Relaxed structures: NaH4N3C3O4

A uniaxial stress strained NaH4N3C3O4 along [001]. Positive strain is tensile. The atoms and the rest of the lattice relaxed, so that the only stress is the imposed one.

NaH4N3C3O4 (P-1), relaxed in PBE+D3(BJ) (VASP):
{"group": "P-1", "cell": {"a": 3.587, "b": 9.125, "c": 9.168, "alpha": 91.92, "beta": 91.11, "gamma": 99.05}, "sites": [["C", "2i", 0.094, 0.3765, 0.1773], ["C", "2i", 0.242, 0.1575, 0.2697], ["C", "2i", 0.2983, 0.1961, 0.0086], ["H", "2i", 0.0217, 0.6799, 0.5196], ["H", "2i", 0.0405, 0.6117, 0.3549], ["H", "2i", 0.1256, 0.3935, 0.9488], ["H", "2i", 0.4292, 0.0129, 0.1175], ["N", "2i", 0.129, 0.2903, 0.2919], ["N", "2i", 0.174, 0.3275, 0.0365], ["N", "2i", 0.3339, 0.1146, 0.1289], ["Na", "2i", 0.3447, 0.137, 0.6224], ["O", "2i", 0.0174, 0.4997, 0.8096], ["O", "2i", 0.0973, 0.7027, 0.418], ["O", "2i", 0.2665, 0.0665, 0.3683], ["O", "2i", 0.3749, 0.1519, 0.8836]]}

NaH4N3C3O4 (P-1), -2% uniaxial strain along [001], relaxed in PBE+D3(BJ) (VASP):
{"group": "P-1", "cell": {"a": 3.603, "b": 8.985, "c": 9.228, "alpha": 92.11, "beta": 98.25, "gamma": 92.79}, "sites": [["C", "2i", 0.0887, 0.1773, 0.3726], ["C", "2i", 0.2301, 0.2701, 0.1534], ["C", "2i", 0.2983, 0.0063, 0.1955], ["H", "2i", 0.033, 0.5205, 0.6832], ["H", "2i", 0.0481, 0.3543, 0.6116], ["H", "2i", 0.1301, 0.9461, 0.3936], ["H", "2i", 0.4208, 0.1166, 0.0115], ["N", "2i", 0.1184, 0.2931, 0.2853], ["N", "2i", 0.1745, 0.0345, 0.3259], ["N", "2i", 0.3242, 0.1276, 0.1121], ["Na", "2i", 0.3466, 0.6218, 0.1389], ["O", "2i", 0.0222, 0.809, 0.5046], ["O", "2i", 0.1063, 0.4169, 0.7031], ["O", "2i", 0.2522, 0.3695, 0.0621], ["O", "2i", 0.3838, 0.8803, 0.1532]]}

NaH4N3C3O4 (P-1), -1% uniaxial strain along [001], relaxed in PBE+D3(BJ) (VASP):
{"group": "P-1", "cell": {"a": 3.597, "b": 9.075, "c": 9.169, "alpha": 91.98, "beta": 98.83, "gamma": 91.85}, "sites": [["C", "2i", 0.0928, 0.1773, 0.3747], ["C", "2i", 0.2376, 0.27, 0.1557], ["C", "2i", 0.299, 0.0073, 0.1959], ["H", "2i", 0.0258, 0.5201, 0.6814], ["H", "2i", 0.0437, 0.3547, 0.6116], ["H", "2i", 0.1276, 0.9473, 0.3935], ["H", "2i", 0.426, 0.1171, 0.0124], ["N", "2i", 0.1255, 0.2925, 0.288], ["N", "2i", 0.1749, 0.0354, 0.3268], ["N", "2i", 0.3304, 0.1283, 0.1136], ["Na", "2i", 0.3455, 0.6222, 0.138], ["O", "2i", 0.0181, 0.8094, 0.502], ["O", "2i", 0.1007, 0.4175, 0.7029], ["O", "2i", 0.2609, 0.3691, 0.0645], ["O", "2i", 0.3793, 0.8817, 0.1526]]}

NaH4N3C3O4 (P-1), +1% uniaxial strain along [001], relaxed in PBE+D3(BJ) (VASP):
{"group": "P-1", "cell": {"a": 3.584, "b": 9.079, "c": 9.259, "alpha": 91.93, "beta": 90.71, "gamma": 99.28}, "sites": [["C", "2i", 0.0946, 0.378, 0.1774], ["C", "2i", 0.2444, 0.1586, 0.2691], ["C", "2i", 0.2979, 0.1963, 0.01], ["H", "2i", 0.0187, 0.6787, 0.5194], ["H", "2i", 0.0373, 0.6118, 0.3555], ["H", "2i", 0.1241, 0.3937, 0.9504], ["H", "2i", 0.4311, 0.0131, 0.1178], ["N", "2i", 0.1308, 0.292, 0.2911], ["N", "2i", 0.1734, 0.3283, 0.0377], ["N", "2i", 0.336, 0.1152, 0.1294], ["Na", "2i", 0.3447, 0.1362, 0.6223], ["O", "2i", 0.017, 0.4977, 0.8098], ["O", "2i", 0.0939, 0.7026, 0.4188], ["O", "2i", 0.2694, 0.0676, 0.3671], ["O", "2i", 0.3722, 0.1516, 0.8859]]}

NaH4N3C3O4 (P-1), +2% uniaxial strain along [001], relaxed in PBE+D3(BJ) (VASP):
{"group": "P-1", "cell": {"a": 3.58, "b": 9.031, "c": 9.351, "alpha": 91.9, "beta": 90.29, "gamma": 99.53}, "sites": [["C", "2i", 0.0965, 0.3797, 0.1774], ["C", "2i", 0.2468, 0.1598, 0.2685], ["C", "2i", 0.2983, 0.1966, 0.0114], ["H", "2i", 0.0152, 0.6773, 0.5193], ["H", "2i", 0.0347, 0.6117, 0.3562], ["H", "2i", 0.1233, 0.3939, 0.952], ["H", "2i", 0.4328, 0.0131, 0.118], ["N", "2i", 0.1335, 0.2937, 0.2903], ["N", "2i", 0.1739, 0.3293, 0.0389], ["N", "2i", 0.3381, 0.1158, 0.1299], ["Na", "2i", 0.3444, 0.1355, 0.6219], ["O", "2i", 0.0146, 0.4953, 0.81], ["O", "2i", 0.0906, 0.7024, 0.4198], ["O", "2i", 0.2718, 0.0685, 0.3659], ["O", "2i", 0.3707, 0.1515, 0.8882]]}

NaH4N3C3O4 (P-1), +2% uniaxial strain along [001], other dimensions held, relaxed in PBE+D3(BJ) (VASP):
{"group": "P-1", "cell": {"a": 3.589, "b": 9.123, "c": 9.35, "alpha": 91.98, "beta": 91.19, "gamma": 99.08}, "sites": [["C", "2i", 0.0967, 0.3782, 0.1775], ["C", "2i", 0.2439, 0.159, 0.2684], ["C", "2i", 0.2965, 0.1962, 0.0116], ["H", "2i", 0.0177, 0.6789, 0.5183], ["H", "2i", 0.0367, 0.6129, 0.3559], ["H", "2i", 0.1237, 0.3929, 0.9526], ["H", "2i", 0.4292, 0.0139, 0.118], ["N", "2i", 0.1319, 0.2921, 0.2901], ["N", "2i", 0.1731, 0.328, 0.0391], ["N", "2i", 0.3346, 0.1155, 0.1301], ["Na", "2i", 0.3487, 0.1352, 0.6222], ["O", "2i", 0.0112, 0.4974, 0.8101], ["O", "2i", 0.0891, 0.7034, 0.4189], ["O", "2i", 0.2686, 0.0683, 0.3656], ["O", "2i", 0.3698, 0.1515, 0.8888]]}
